Relaxed structures: YZr2Ga

Films of YZr2Ga were cut with (001), (010) or (110) faces. Each has the bulk's composition, and bare surfaces. Indices refer to the conventional cell of the ordered crystal (Cmcm). The in-plane lattice was held at the bulk's, and all atoms relaxed.

The (001) surface of YZr2Ga (Cmcm), 8.3 Å film, relaxed in r2SCAN:
16
Lattice="10.5795 -0.0028 0 -0.8776 4.2216 0 0 0 19.2266" pbc="T T F"
Zr 0.532 2.313 6.473
Zr 8.227 3.912 6.455
Y 3.894 0.809 6.575
Ga 6.885 1.431 6.645
Zr 1.036 0.215 8.446
Ga 2.686 2.76 8.372
Zr 8.926 1.856 8.581
Y 5.737 3.395 8.697
Y 3.965 0.824 10.53
Zr 0.776 2.363 10.645
Zr 8.666 4.003 10.781
Ga 7.016 1.458 10.854
Ga 2.817 2.788 12.581
Y 5.808 3.409 12.652
Zr 1.475 0.307 12.771
Zr 9.17 1.906 12.754

The (001) surface of YZr2Ga (Cmcm), 8.3 Å film, relaxed in PBEsol:
16
Lattice="10.475 0 0 -0.8678 4.1746 0 0 0 19.2266" pbc="T T F"
Zr 0.528 2.287 6.527
Zr 8.187 3.879 6.539
Y 3.843 0.799 6.598
Ga 6.805 1.415 6.675
Ga 2.664 2.731 8.407
Zr 1.054 0.219 8.482
Zr 8.829 1.835 8.604
Y 5.672 3.357 8.699
Y 3.935 0.818 10.527
Zr 0.778 2.339 10.622
Zr 8.553 3.955 10.745
Ga 6.943 1.443 10.82
Ga 2.802 2.76 12.551
Y 5.764 3.376 12.628
Zr 1.42 0.295 12.688
Zr 9.079 1.887 12.699

The (010) surface of YZr2Ga (Cmcm), 10.3 Å film, relaxed in r2SCAN:
8
Lattice="4.2428 0 0 0 4.3118 0 0 0 20.969" pbc="T T F"
Y 3.182 2.156 6.572
Ga 1.061 0 7.191
Zr 1.061 2.156 9.197
Zr 3.182 0 9.332
Zr 1.061 0 11.637
Zr 3.182 2.156 11.772
Ga 3.182 0 13.778
Y 1.061 2.156 14.397

The (010) surface of YZr2Ga (Cmcm), 10.3 Å film, relaxed in PBEsol:
8
Lattice="4.151 0 0 0 4.2638 0 0 0 20.969" pbc="T T F"
Y 3.113 2.132 6.605
Ga 1.038 0 7.209
Zr 1.038 2.132 9.226
Zr 3.113 0 9.324
Zr 1.038 0 11.645
Zr 3.113 2.132 11.743
Ga 3.113 0 13.76
Y 1.038 2.132 14.364
